Relaxed structures: Ni3Fe

In Ni3Fe, one Ni atom in 24 was replaced by Be, Rh or Hf. All runs used one cell of 32 atoms, in which the atoms and the lattice relaxed.

Be substituting for Ni in Ni3Fe (Pm-3m), 1 in 24, spin-polarized, relaxed in PBEsol:
{"group": "P4/mmm", "cell": {"a": 6.981, "c": 6.932}, "sites": [["Be", "1a", 0, 0, 0], ["Fe", "4j", 0.2502, 0.2502, 0], ["Fe", "4k", 0.2495, 0.2495, 0.5], ["Ni", "1b", 0, 0, 0.5], ["Ni", "1c", 0.5, 0.5, 0], ["Ni", "1d", 0.5, 0.5, 0.5], ["Ni", "2e", 0, 0.5, 0.5], ["Ni", "2f", 0, 0.5, 0], ["Ni", "8s", 0, 0.2479, 0.2455], ["Ni", "8t", 0.2494, 0.5, 0.2503]]}

Rh substituting for Ni in Ni3Fe (Pm-3m), 1 in 24, spin-polarized, relaxed in PBEsol:
{"group": "P4/mmm", "cell": {"a": 6.996, "c": 7.015}, "sites": [["Fe", "4j", 0.2535, 0.2535, 0], ["Fe", "4k", 0.2501, 0.2501, 0.5], ["Ni", "1b", 0, 0, 0.5], ["Ni", "1c", 0.5, 0.5, 0], ["Ni", "1d", 0.5, 0.5, 0.5], ["Ni", "2e", 0, 0.5, 0.5], ["Ni", "2f", 0, 0.5, 0], ["Ni", "8s", 0, 0.2532, 0.2536], ["Ni", "8t", 0.2504, 0.5, 0.2508], ["Rh", "1a", 0, 0, 0]]}

Hf substituting for Ni in Ni3Fe (Pm-3m), 1 in 24, spin-polarized, relaxed in PBEsol:
{"group": "P4/mmm", "cell": {"a": 7.044, "c": 7.034}, "sites": [["Fe", "4j", 0.2612, 0.2612, 0], ["Fe", "4k", 0.2498, 0.2498, 0.5], ["Hf", "1a", 0, 0, 0], ["Ni", "1b", 0, 0, 0.5], ["Ni", "1c", 0.5, 0.5, 0], ["Ni", "1d", 0.5, 0.5, 0.5], ["Ni", "2e", 0, 0.5, 0.5], ["Ni", "2f", 0, 0.5, 0], ["Ni", "8s", 0, 0.258, 0.2555], ["Ni", "8t", 0.2506, 0.5, 0.253]]}
